Crystal record: CdHg2Se2Te (Cmc21)

The starting structure is a calculated one from the Alexandria database (agm004751309).

Our DFT code relaxed the cell in r2SCAN, with our DFT code's soft PAW datasets, plane waves to 500 eV, Gaussian smearing of 0.02 eV. That geometry also served for the hybrid HSE06 (our DFT code). A copy was also relaxed with PBEsol (our DFT code).

Computing times, on virtual CPUs of a shared AMD EPYC server
Method | k-points | One run
r2SCAN (our DFT code) | 4×4×4 | 82 s on 2 CPUs
r2SCAN (VASP) | 4×4×4 | not given
PBEsol (our DFT code) | 4×4×4 | 1.8 min on 1 CPU
r2SCAN+D3(BJ)-ATM (our DFT code) | 4×4×4 | 1.7 min on 2 CPUs
HSE06 (our DFT code) | 2×2×2 | 54 s on 2 CPUs
sX-LDA (VASP) | 2×2×2 | not given
One run is the wall time to compute the 12-atom cell from scratch, at fixed geometry with those k-points, plus any analysis of its bands, orbitals and charges, which differs between methods. Semilocal runs correct the energies, forces and stresses of HSE06 (our DFT code) and sX-LDA (VASP) for a coarse k-mesh, and a single run's time leaves them out.

Spin-orbit coupling is left out of the properties listed below, though the crystal holds Hg and Te. The HSE06 k-mesh is coarse, which can put its gap about 0.1 eV off.

The crystal is orthorhombic (Cmc21). Its primitive cell in POSCAR format:
CdHg2Se2Te
1.0
6.6702 3.8551 0
6.6702 -3.8551 0
0 0 -7.3016
Se Cd Te Hg
4 2 2 4
Direct
0.333 0.0055 0.6311
0.667 0.9945 0.1311
0.9945 0.667 0.6311
0.0055 0.333 0.1311
0.3139 0.6861 0.525
0.6861 0.3139 0.025
0.3329 0.6671 0.1366
0.6671 0.3329 0.6366
0.3331 0.0095 0.9995
0.6669 0.9905 0.4995
0.9905 0.6669 0.9995
0.0095 0.3331 0.4995

Cd has 2 Se at 2.65 and 2 Te at 2.84 Å; Hg has 3 Se at 2.69 and 1 Te at 2.82 Å.

Property | Method and value
Band gap (eV) | r2SCAN gives 0.04, HSE06 gives 0.45, PBEsol gives 0.00
Formation energy (eV/atom) | r2SCAN gives −0.370, PBEsol gives −0.275
Volume per atom (Å³) | r2SCAN gives 31.29, PBEsol gives 30.46
Bulk modulus (GPa) | PBEsol gives 47
Harmonic-mean electron mass (m_e) | HSE06 gives 0.039
Harmonic-mean hole mass (m_e) | HSE06 gives 0.17

The r2SCAN gap is so narrow that the bands may be crossed or inverted.

At 0 K, PBEsol finds no imaginary vibration at the zone centre.